Crystal record: Mn14CrCo (P4/mmm)

Mn14CrCo was built from Mn14FeCo (Cmmm) by replacing Fe by Cr.

PBEsol: plane-wave DFT (VASP), gave the structure
MACE-MPA-0: machine-learned potential, relaxed for itself

Computing times, on virtual CPUs of a shared Intel Xeon server
Method | k-points | One run
PBEsol (VASP) | 7×7×5 | not given
r2SCAN (VASP) | 7×7×5 | not given
MACE-MPA-0 | n/a | under 1 s on 1 CPU
PBEsol+DMFT (w2dynamics) | 8×8×6 | 24 min on 16 CPUs
One run is the wall time to compute the 16-atom cell from scratch, at fixed geometry with those k-points, plus any analysis of its bands, orbitals and charges, which differs between methods. DMFT's k-points and times are for primitive cells, which can have fewer atoms, and one run covers its bands and all the iterations of its loop.

The properties listed below are for a state with no moment on Co, Cr or Mn. The formation energy's elemental references include antiferromagnetic fcc Mn. The density of states is a broadened average over interpolated bands, and can be 20% or more from the value at the Fermi level itself.

The crystal is tetragonal (P4/mmm). Its primitive cell in fractional coordinates:
a, b, c = 4.899, 4.899, 6.912 Å; α, β, γ = 90°, 90°, 90°
Mn 0 0 0
Mn 0.5 0.5 0
Mn 0 0.5 0
Mn 0.5 0 0
Mn 0 0.5 0.5
Mn 0.5 0 0.5
Mn 0.7521 0.2479 0.2489
Mn 0.2479 0.7521 0.7511
Mn 0.2479 0.7521 0.2489
Mn 0.7521 0.2479 0.7511
Mn 0.2479 0.2479 0.2489
Mn 0.7521 0.7521 0.7511
Mn 0.7521 0.7521 0.2489
Mn 0.2479 0.2479 0.7511
Cr 0.5 0.5 0.5
Co 0 0 0.5

At 0 K, MACE-MPA-0 finds a vibration that is very soft or unstable. In PBEsol it is unstable against its elements.

Formation energy (eV/atom): PBEsol gives 0.022, MACE-MPA-0 gives −0.003
Volume per atom (Å³): PBEsol gives 10.37, MACE-MPA-0 gives 11.26
Bulk modulus (GPa): MACE-MPA-0 gives 115
Density of states within 0.4 eV of E_F (states/eV per atom): PBEsol gives 1.44

It has no band gap in PBEsol, and the states at the Fermi level are mainly Mn d. The force field MEAM disagrees on the volume per atom, giving 12.36 Å³. Dynamical mean-field theory (PBEsol+DMFT in w2dynamics; U = 7.3 eV and J = 0.88 eV on Co d; U = 4.5 eV and J = 0.7 eV on Cr d; U = 6 eV and J = 0.76 eV on Mn d) describes the paramagnet at 600 K. Such results depend on U and J. The paramagnet is a Fermi liquid. It has a mass enhancement of 1.7 and no large unscreened d moment.